BaSc2S4O12 (P-1)

BaSc2S4O12 was built from BaSc2Se4O12 (P-1) by replacing Se by S.

How was it computed?
We optimised the atoms and lattice with plane-wave HSE06 in VASP, keeping the symmetry. For comparison we relaxed it with r2SCAN (VASP) and the machine-learned potential MACE-MPA-0.

Computing times, on virtual CPUs of a shared Intel Xeon server
Method | k-points | One run
HSE06 (VASP) | 3×2×2 | 9.9 min on 16 CPUs
r2SCAN (VASP) | 4×3×3 | 7.2 min on 2 CPUs
mBJ (VASP) | 4×3×3 | 14 min on 2 CPUs
mBEEF (VASP) | 4×3×3 | 21 min on 1 CPU
HSEsol (VASP) | 2×2×2 | 5.7 min on 16 CPUs
MACE-MPA-0 | n/a | under 1 s on 1 CPU
One run is the wall time to compute the 19-atom cell from scratch, at fixed geometry with those k-points, plus any analysis of its bands, orbitals and charges, which differs between methods. Semilocal runs correct the energies, forces and stresses of HSE06 (VASP) for a coarse k-mesh, and a single run's time leaves them out.

The formation energy's elemental references include the S8 molecule. The HSE06 k-mesh is coarse, which can put its gap about 0.1 eV off.

Where are the atoms?
The crystal is triclinic (P-1). Its primitive cell in POSCAR format:
BaSc2S4O12
1.0
5.1979 -0.0565 0.0163
0.5787 7.0126 -0.0864
0.0634 0.6199 7.9126
O Sc S Ba
12 2 4 1
Direct
0.0209 0.7223 0.5986
0.9791 0.2777 0.4014
0.1687 0.642 0.8819
0.8313 0.358 0.1181
0.2693 0.9277 0.3077
0.7307 0.0723 0.6923
0.271 0.0571 0.683
0.729 0.9429 0.317
0.2669 0.401 0.193
0.7331 0.599 0.807
0.4585 0.2372 0.8852
0.5415 0.7628 0.1148
0 0 0.5
0.5 0.5 0
0.0061 0.5711 0.74
0.9939 0.4289 0.26
0.4787 0.1967 0.6971
0.5213 0.8033 0.3029
0 0 0

What does the calculation predict?
Band gap (eV): HSE06 gives 5.21, r2SCAN gives 4.05
Formation energy (eV/atom): HSE06 gives −2.252, r2SCAN gives −2.301, MACE-MPA-0 gives −2.256
Volume per atom (Å³): HSE06 gives 15.21, r2SCAN gives 14.87, MACE-MPA-0 gives 16.08
Bulk modulus (GPa): MACE-MPA-0 gives 41

In HSE06 the gap is indirect; the conduction edge is mainly Sc d.

What is known of its stability?
At 0 K, MACE-MPA-0 finds no imaginary vibration in a supercell of 38 atoms.